Relaxed structures: ZnCO3

Biaxial strain was applied to ZnCO3 in the (11-20) plane. Positive strain is tensile. The atoms and the rest of the lattice relaxed, so that the only stress is the imposed one.

ZnCO3 (R-3c), relaxed in r2SCAN:
{"group": "R-3c", "cell": {"a": 4.65, "c": 14.96}, "sites": [["C", "6a", 0, 0, 0.25], ["O", "18e", 0, 0.2763, 0.25], ["Zn", "6b", 0, 0, 0]]}

ZnCO3 (R-3c), -1% biaxial strain in the (11-20) plane, relaxed in r2SCAN:
{"group": "C2/c", "cell": {"a": 7.974, "b": 4.687, "c": 5.607, "beta": 118.3}, "sites": [["C", "4e", 0, 0.2504, 0.75], ["O", "4e", 0, 0.4756, 0.25], ["O", "8f", 0.1389, 0.1126, 0.7492], ["Zn", "4d", 0.25, 0.25, 0.5]]}

ZnCO3 (R-3c), -1% biaxial strain in the (11-20) plane, relaxed in PBEsol:
{"group": "C2/c", "cell": {"a": 7.982, "b": 4.692, "c": 5.587, "beta": 118.44}, "sites": [["C", "4e", 0, 0.2505, 0.75], ["O", "4e", 0, 0.475, 0.25], ["O", "8f", 0.1392, 0.1123, 0.7492], ["Zn", "4d", 0.25, 0.25, 0.5]]}

ZnCO3 (R-3c), -2% biaxial strain in the (11-20) plane, relaxed in r2SCAN:
{"group": "C2/c", "cell": {"a": 7.894, "b": 4.725, "c": 5.55, "beta": 118.3}, "sites": [["C", "4e", 0, 0.2507, 0.75], ["O", "4e", 0, 0.4778, 0.25], ["O", "8f", 0.1397, 0.1132, 0.7486], ["Zn", "4d", 0.25, 0.25, 0.5]]}

ZnCO3 (R-3c), -2% biaxial strain in the (11-20) plane, relaxed in PBEsol:
{"group": "C2/c", "cell": {"a": 7.902, "b": 4.731, "c": 5.531, "beta": 118.44}, "sites": [["C", "4e", 0, 0.2508, 0.75], ["O", "4e", 0, 0.4772, 0.25], ["O", "8f", 0.1399, 0.113, 0.7485], ["Zn", "4d", 0.25, 0.25, 0.5]]}

ZnCO3 (R-3c), -3% biaxial strain in the (11-20) plane, relaxed in r2SCAN:
{"group": "C2/c", "cell": {"a": 7.813, "b": 4.765, "c": 5.493, "beta": 118.3}, "sites": [["C", "4e", 0, 0.2508, 0.75], ["O", "4e", 0, 0.4803, 0.25], ["O", "8f", 0.1405, 0.1137, 0.7482], ["Zn", "4d", 0.25, 0.25, 0.5]]}

ZnCO3 (R-3c), -3% biaxial strain in the (11-20) plane, relaxed in PBEsol:
{"group": "C2/c", "cell": {"a": 7.821, "b": 4.773, "c": 5.474, "beta": 118.44}, "sites": [["C", "4e", 0, 0.251, 0.75], ["O", "4e", 0, 0.4797, 0.25], ["O", "8f", 0.1407, 0.1135, 0.748], ["Zn", "4d", 0.25, 0.25, 0.5]]}

ZnCO3 (R-3c), -3% biaxial strain in the (11-20) plane, other dimensions held, relaxed in r2SCAN:
{"group": "C2/c", "cell": {"a": 7.813, "b": 4.65, "c": 5.493, "beta": 118.3}, "sites": [["C", "4e", 0, 0.2499, 0.75], ["O", "4e", 0, 0.4752, 0.25], ["O", "8f", 0.141, 0.1108, 0.7495], ["Zn", "4d", 0.25, 0.25, 0.5]]}

ZnCO3 (R-3c), -3% biaxial strain in the (11-20) plane, other dimensions held, relaxed in PBEsol:
{"group": "C2/c", "cell": {"a": 7.821, "b": 4.655, "c": 5.474, "beta": 118.44}, "sites": [["C", "4e", 0, 0.2499, 0.75], ["O", "4e", 0, 0.4746, 0.25], ["O", "8f", 0.1413, 0.1105, 0.7495], ["Zn", "4d", 0.25, 0.25, 0.5]]}
